Crystal record: TaNiGeSi (Pmn21)

TaNiGeSi was derived from HfNiGeSi (Pmn21; itself made from NiSi by substitution) by replacing Hf by Ta.

PBEsol: plane-wave DFT (VASP), gave the structure
PET-OMat-S: machine-learned potential, relaxed for itself

Computing times, on virtual CPUs of a shared server
Method | k-points | One run
PBEsol (VASP) | 10×7×7 | 2.6 min on 2 CPUs
LAK (VASP) | 10×7×7 | 6.7 min on 4 CPUs
PET-OMat-S | n/a | under 1 s on 1 CPU
One run is the wall time to compute the 8-atom cell from scratch, at fixed geometry with those k-points, plus any analysis of its bands, orbitals and charges, which differs between methods.

A machine-learned potential finds that this structure, once disturbed, distorts and gains at least 78 meV per atom. The density of states is a broadened average over interpolated bands, and can be 20% or more from the value at the Fermi level itself. The properties listed below are for a state with no moment on Ni.

Formation energy (eV/atom): PBEsol gives −0.234, PET-OMat-S gives −0.183
Volume per atom (Å³): PBEsol gives 14.36, PET-OMat-S gives 14.84
Density of states at E_F (states/eV per atom): PBEsol gives 0.67

It has no band gap in PBEsol, and the states at the Fermi level are mainly Ta d and Ni d.

At 0 K, PET-OMat-S finds it unstable against strain.

Orthorhombic, Pmn21 (No. 31), with a = 3.701 Å, b = 5.726 Å, c = 5.421 Å
Si 2a (0, 0.920, 0.391)
Ni 2a (0, 0.844, 0.816)
Ge 2a (0, 0.348, 0.142)
Ta 2a (0, 0.322, 0.651)